Relaxed structures: Y6As2SbBi3

One point defect at a time was put into Y6As2SbBi3: Sb-on-As antisite; Y vacancy (next to 2 As, 3 Bi and 1 Sb); Y vacancy (next to 3 As and 3 Bi). The perfect cell has 36 atoms. Its lattice was held, and the atoms relaxed.

Y6As2SbBi3 (P-1), relaxed in r2SCAN+D3(BJ):
{"group": "P-1", "cell": {"a": 4.3, "b": 8.662, "c": 9.658, "alpha": 103.28, "beta": 102.86, "gamma": 90.01}, "sites": [["As", "2i", 0.3318, 0.1645, 0.6637], ["Bi", "1a", 0, 0, 0], ["Bi", "2i", 0.3358, 0.6681, 0.6716], ["Sb", "1c", 0, 0.5, 0], ["Y", "2i", 0.1677, 0.5993, 0.3357], ["Y", "2i", 0.1722, 0.0718, 0.3442], ["Y", "2i", 0.4928, 0.249, 0.9856]]}

A neutral Sb-on-As antisite in Y6As2SbBi3 (P-1), 36-atom cell, relaxed in r2SCAN:
36
Lattice="2.0657 4.3255 -8.4572 7.401 2.1615 8.4747 9.4687 -6.4898 0.0178" pbc="T T T"
As 8.012 0.017 -7.06
Y 10.891 -0.001 -6.336
Bi 4.539 2.161 -5.629
Y 7.553 2.163 -5.056
Sb 10.507 -2.158 -4.206
Y 13.471 -2.161 -3.359
Y 3.994 -0.007 -3.383
Bi 7.039 0.002 -2.792
Bi 7.037 4.293 -2.764
Y 10.116 -4.332 -2.095
Y 10.123 0.006 -2.092
As 12.985 0.007 -1.376
As 3.512 2.153 -1.392
Y 6.336 -2.166 -0.597
Y 15.834 0.072 -0.64
Y 6.355 2.088 -0.627
Bi 9.429 -2.164 0
Bi 0.001 0.001 -0.003
Bi 9.47 2.16 0.017
Y 12.486 -2.166 0.604
Y 3.104 -0.001 0.614
Y 12.575 2.161 0.628
Sb 15.422 -2.164 1.434
As 5.941 -0.019 1.407
Y 8.822 -0.002 2.122
Y 8.932 4.325 2.155
Bi 11.891 -4.33 2.833
Bi 11.89 0.001 2.828
Y 14.923 0.08 3.457
Y 5.446 2.079 3.468
Sb 8.443 -2.163 4.244
Sb 8.435 2.154 4.248
Y 11.404 -2.16 5.085
Bi 14.446 -2.136 5.652
Y 8.054 -0.004 6.371
As 10.919 -0.002 7.089

A neutral Sb-on-As antisite in Y6As2SbBi3 (P-1), 36-atom cell, relaxed in PBEsol:
36
Lattice="2.0559 4.2576 -8.3545 7.292 2.1317 8.3559 9.3485 -6.3901 -0.0019" pbc="T T T"
As 7.922 0.016 -6.987
Y 10.749 0 -6.278
Bi 4.488 2.127 -5.564
Y 7.475 2.127 -5.013
Sb 10.381 -2.126 -4.176
Y 13.305 -2.128 -3.333
Y 3.949 -0.007 -3.338
Bi 6.967 0.003 -2.768
Bi 6.964 4.221 -2.732
Y 10.008 -4.266 -2.091
Y 10.013 0.007 -2.087
As 12.826 0.008 -1.384
As 3.474 2.121 -1.381
Y 15.629 0.076 -0.656
Y 6.249 -2.131 -0.596
Y 6.268 2.052 -0.618
Bi 9.305 -2.13 -0.022
Bi 9.346 2.129 -0.001
Y 12.329 -2.131 0.561
Y 3.068 -0.003 0.592
Y 12.421 2.131 0.587
Sb 15.222 -2.129 1.391
As 5.861 -0.019 1.384
Y 8.69 -0.002 2.079
Y 8.807 4.261 2.116
Bi 11.725 -4.26 2.772
Bi 11.725 0.002 2.769
Y 14.731 0.088 3.375
Y 5.373 2.043 3.41
Sb 8.332 -2.128 4.174
Sb 8.32 2.124 4.178
Y 11.25 -2.124 5.011
Bi 14.267 -2.096 5.548
Y 7.956 -0.001 6.273
As 10.768 0.001 6.977
Bi 7.29 2.131 8.352

A neutral Sb-on-As antisite in Y6As2SbBi3 (P-1), 36-atom cell, relaxed in r2SCAN+D3(BJ):
36
Lattice="2.0554 4.2992 -8.414 7.3598 2.1498 8.4312 9.4157 -6.4499 0.0166" pbc="T T T"
As 7.968 0.017 -7.025
Y 10.83 0 -6.305
Bi 4.514 2.148 -5.6
Y 7.513 2.15 -5.03
Sb 10.449 -2.145 -4.186
Y 3.973 -0.007 -3.366
Y 13.397 -2.148 -3.343
Bi 7.003 0.003 -2.779
Bi 7.001 4.266 -2.749
Y 10.061 -4.305 -2.085
Y 10.068 0.007 -2.082
As 12.914 0.008 -1.37
As 3.494 2.141 -1.385
Y 6.302 -2.152 -0.595
Y 15.747 0.073 -0.638
Y 6.321 2.076 -0.623
Bi 9.375 -2.15 -0.001
Bi 0.001 0.001 -0.003
Bi 9.417 2.148 0.017
Y 12.415 -2.151 0.599
Y 3.086 -0.001 0.61
Y 12.505 2.15 0.623
Sb 15.336 -2.15 1.426
As 5.908 -0.019 1.401
Y 8.772 -0.001 2.11
Y 8.882 4.3 2.144
Bi 11.823 -4.302 2.817
Bi 11.823 0.002 2.813
Y 14.84 0.082 3.437
Y 5.416 2.067 3.45
Sb 8.397 -2.149 4.222
Sb 8.388 2.143 4.226
Y 11.341 -2.146 5.059
Bi 14.368 -2.12 5.62
Y 8.01 -0.003 6.338
As 10.858 -0.001 7.051

A neutral Y vacancy (next to 2 As, 3 Bi and 1 Sb) in Y6As2SbBi3 (P-1), 36-atom cell, relaxed in r2SCAN:
35
Lattice="2.0657 4.3255 -8.4572 7.401 2.1615 8.4747 9.4687 -6.4898 0.0178" pbc="T T T"
As 8.002 -0.003 -7.078
Y 10.874 0.021 -6.337
Bi 4.495 2.144 -5.636
Y 7.559 2.158 -5.067
Sb 10.508 -2.165 -4.222
Y 13.475 -2.153 -3.318
Y 4.011 -0.034 -3.349
Bi 7.065 0.002 -2.801
Bi 7.067 4.317 -2.792
Y 10.098 -4.328 -2.111
Y 10.2 0.022 -2.112
As 3.507 2.155 -1.38
As 12.983 -0.107 -1.292
Y 6.315 -2.164 -0.63
Y 15.782 0.001 -0.609
Y 6.359 2.155 -0.59
Bi 9.443 -2.165 -0.017
Bi 9.492 2.153 0.019
Y 12.623 2.159 0.507
Y 12.574 -2.183 0.643
Y 3.109 0.032 0.639
As 15.428 -2.177 1.417
As 5.946 0.013 1.403
Y 8.812 -0.027 2.127
Y 8.814 4.328 2.111
Bi 11.873 -4.244 2.942
Bi 11.879 -0.063 2.887
Y 14.93 -0.004 3.4
Y 5.471 2.169 3.4
Sb 8.482 -2.164 4.225
Sb 8.449 2.161 4.24
Bi 14.283 -2.162 5.607
Y 8.127 -0.027 6.344
As 10.909 0.119 7.191
Bi 16.858 -4.318 8.478

A neutral Y vacancy (next to 2 As, 3 Bi and 1 Sb) in Y6As2SbBi3 (P-1), 36-atom cell, relaxed in PBEsol:
35
Lattice="2.0559 4.2576 -8.3545 7.292 2.1317 8.3559 9.3485 -6.3901 -0.0019" pbc="T T T"
As 7.914 -0.002 -7
Y 10.736 0.013 -6.286
Bi 4.452 2.103 -5.573
Y 7.494 2.123 -5.018
Sb 10.387 -2.131 -4.192
Y 13.312 -2.129 -3.306
Y 3.964 -0.032 -3.304
Bi 6.991 -0.001 -2.778
Bi 6.994 4.253 -2.77
Y 9.965 -4.262 -2.115
Y 10.08 0.02 -2.107
As 3.455 2.12 -1.372
As 12.831 -0.078 -1.329
Y 6.234 -2.127 -0.615
Y 15.588 0 -0.618
Y 6.272 2.123 -0.589
Bi 9.326 -2.13 -0.037
Bi 9.37 2.121 0.001
Y 12.458 2.119 0.494
Y 12.422 -2.143 0.585
Y 3.065 0.04 0.634
As 15.229 -2.139 1.366
As 5.864 0.012 1.378
Y 8.682 -0.019 2.079
Y 8.691 4.262 2.071
Bi 11.706 -4.124 2.91
Bi 11.711 -0.112 2.862
Y 14.749 0.003 3.316
Y 5.406 2.136 3.334
Sb 8.42 -2.129 4.16
Sb 8.338 2.13 4.171
Bi 14.04 -2.122 5.492
Y 8.016 -0.023 6.249
As 10.759 0.106 7.08
Bi 16.632 -4.25 8.336

A neutral Y vacancy (next to 2 As, 3 Bi and 1 Sb) in Y6As2SbBi3 (P-1), 36-atom cell, relaxed in r2SCAN+D3(BJ):
35
Lattice="2.0554 4.2992 -8.414 7.3598 2.1498 8.4312 9.4157 -6.4499 0.0166" pbc="T T T"
As 7.959 -0.002 -7.04
Y 10.816 0.02 -6.307
Bi 4.473 2.13 -5.606
Y 7.525 2.146 -5.039
Sb 10.451 -2.151 -4.202
Y 13.403 -2.139 -3.306
Y 3.989 -0.034 -3.332
Bi 7.029 0.002 -2.788
Bi 7.032 4.292 -2.778
Y 10.031 -4.3 -2.104
Y 10.143 0.023 -2.102
As 3.483 2.142 -1.375
As 12.914 -0.095 -1.295
Y 6.282 -2.151 -0.626
Y 15.698 0.004 -0.607
Y 6.324 2.143 -0.589
Bi 9.391 -2.151 -0.019
Bi 9.438 2.141 0.019
Y 12.549 2.145 0.513
Y 12.504 -2.167 0.632
Y 3.088 0.034 0.639
As 15.343 -2.161 1.406
As 5.913 0.013 1.396
Y 8.764 -0.024 2.115
Y 8.768 4.302 2.1
Bi 11.804 -4.201 2.934
Bi 11.81 -0.079 2.883
Y 14.85 -0.001 3.381
Y 5.441 2.156 3.38
Sb 8.454 -2.149 4.206
Sb 8.402 2.15 4.218
Bi 14.182 -2.147 5.569
Y 8.082 -0.026 6.313
As 10.849 0.113 7.152
Bi 16.764 -4.29 8.432

A neutral Y vacancy (next to 3 As and 3 Bi) in Y6As2SbBi3 (P-1), 36-atom cell, relaxed in r2SCAN:
35
Lattice="2.0657 4.3255 -8.4572 7.401 2.1615 8.4747 9.4687 -6.4898 0.0178" pbc="T T T"
As 7.993 -0.007 -7.046
Y 10.859 -0.001 -6.329
Bi 4.498 2.181 -5.638
Y 7.526 2.158 -5.048
Sb 10.512 -2.16 -4.192
Sb 10.483 2.165 -4.205
Y 4.008 -0.035 -3.399
Y 13.431 -2.16 -3.226
Bi 7.059 -0.018 -2.788
Bi 7.024 4.339 -2.8
Y 10.168 -4.321 -2.052
Y 10.165 -0.007 -2.056
As 3.542 2.043 -1.481
As 13 0.101 -1.438
Y 6.362 -2.161 -0.576
Y 6.285 2.207 -0.556
Y 15.746 -0.047 -0.538
Bi 18.921 0 0.036
Bi 9.45 2.16 0.014
Bi 9.564 -2.163 0.08
Y 3.106 0.032 0.584
Y 12.576 2.145 0.589
As 5.922 0.009 1.407
As 15.503 -2.167 1.462
Y 8.788 -0.001 2.124
Y 8.825 4.326 2.133
Bi 11.886 -0.094 2.717
Bi 11.876 -4.26 2.765
Y 14.931 -0.053 3.389
Y 5.454 2.217 3.368
Sb 8.432 2.154 4.254
Y 11.411 -2.151 5.082
Bi 14.469 -2.164 5.71
Y 8.044 0.002 6.371
As 10.932 0.002 7.084

A neutral Y vacancy (next to 3 As and 3 Bi) in Y6As2SbBi3 (P-1), 36-atom cell, relaxed in PBEsol:
35
Lattice="2.0559 4.2576 -8.3545 7.292 2.1317 8.3559 9.3485 -6.3901 -0.0019" pbc="T T T"
As 7.899 -0.006 -6.969
Y 10.708 -0.006 -6.265
Bi 4.436 2.152 -5.579
Y 7.44 2.127 -5.006
Sb 10.386 -2.129 -4.161
Sb 10.361 2.13 -4.168
Y 3.968 -0.045 -3.375
Y 13.273 -2.117 -3.231
Bi 6.985 -0.017 -2.759
Bi 6.955 4.275 -2.773
Y 10.053 -4.255 -2.053
Y 10.047 -0.006 -2.055
As 3.503 2.024 -1.474
As 12.833 0.076 -1.421
Y 6.293 -2.127 -0.565
Y 15.549 -0.04 -0.552
Y 6.208 2.171 -0.556
Bi 18.681 0.004 0.001
Bi 9.33 2.127 -0.001
Bi 9.506 -2.13 0.09
Y 3.07 0.03 0.559
Y 12.416 2.124 0.561
As 15.265 -2.131 1.411
As 5.84 0.01 1.38
Y 8.65 0.004 2.089
Y 8.685 4.263 2.089
Bi 11.72 -0.144 2.626
Bi 11.712 -4.144 2.668
Y 14.736 -0.042 3.321
Y 5.38 2.178 3.317
Sb 8.319 2.127 4.187
Y 11.253 -2.121 5.02
Bi 14.285 -2.128 5.618
Y 7.949 0.005 6.276
As 10.793 0.006 6.974

A neutral Y vacancy (next to 3 As and 3 Bi) in Y6As2SbBi3 (P-1), 36-atom cell, relaxed in r2SCAN+D3(BJ):
35
Lattice="2.0554 4.2992 -8.414 7.3598 2.1498 8.4312 9.4157 -6.4499 0.0166" pbc="T T T"
As 7.948 -0.006 -7.009
Y 10.796 -0.001 -6.297
Bi 4.47 2.169 -5.611
Y 7.483 2.146 -5.022
Sb 10.453 -2.146 -4.173
Sb 10.427 2.153 -4.183
Y 3.989 -0.037 -3.387
Y 13.36 -2.143 -3.22
Bi 7.022 -0.018 -2.773
Bi 6.99 4.314 -2.787
Y 10.112 -4.293 -2.043
Y 10.109 -0.007 -2.047
As 3.523 2.038 -1.474
As 12.926 0.092 -1.423
Y 6.333 -2.147 -0.571
Y 6.251 2.195 -0.555
Y 15.66 -0.045 -0.535
Bi 18.816 0.003 0.035
Bi 9.397 2.148 0.014
Bi 9.53 -2.15 0.086
Y 3.087 0.034 0.58
Y 12.504 2.134 0.589
As 5.889 0.009 1.4
As 15.403 -2.152 1.451
Y 8.737 0 2.114
Y 8.771 4.301 2.12
Bi 11.809 -4.212 2.736
Bi 11.819 -0.111 2.693
Y 14.846 -0.049 3.374
Y 5.423 2.203 3.353
Sb 8.386 2.143 4.232
Y 11.347 -2.138 5.062
Bi 14.391 -2.15 5.682
Y 8.001 0.003 6.339
As 10.874 0.004 7.049
